Relaxed structures: RbLiAu2

Hydrostatic pressure was applied to RbLiAu2. The atoms and the lattice relaxed at each pressure.

RbLiAu2 (P4/mmm), at 2 GPa, relaxed in PBEsol (VASP):
{"group": "P4/mmm", "cell": {"a": 3.24, "c": 7.802}, "sites": [["Au", "2g", 0, 0, 0.1821], ["Li", "1c", 0.5, 0.5, 0], ["Rb", "1d", 0.5, 0.5, 0.5]]}

RbLiAu2 (P4/mmm), at 4 GPa, relaxed in PBEsol (VASP):
{"group": "P4/mmm", "cell": {"a": 3.17, "c": 7.786}, "sites": [["Au", "2g", 0, 0, 0.1833], ["Li", "1c", 0.5, 0.5, 0], ["Rb", "1d", 0.5, 0.5, 0.5]]}

RbLiAu2 (P4/mmm), at 8 GPa, relaxed in PBEsol (VASP):
{"group": "P4/mmm", "cell": {"a": 3.068, "c": 7.764}, "sites": [["Au", "2g", 0, 0, 0.1851], ["Li", "1c", 0.5, 0.5, 0], ["Rb", "1d", 0.5, 0.5, 0.5]]}
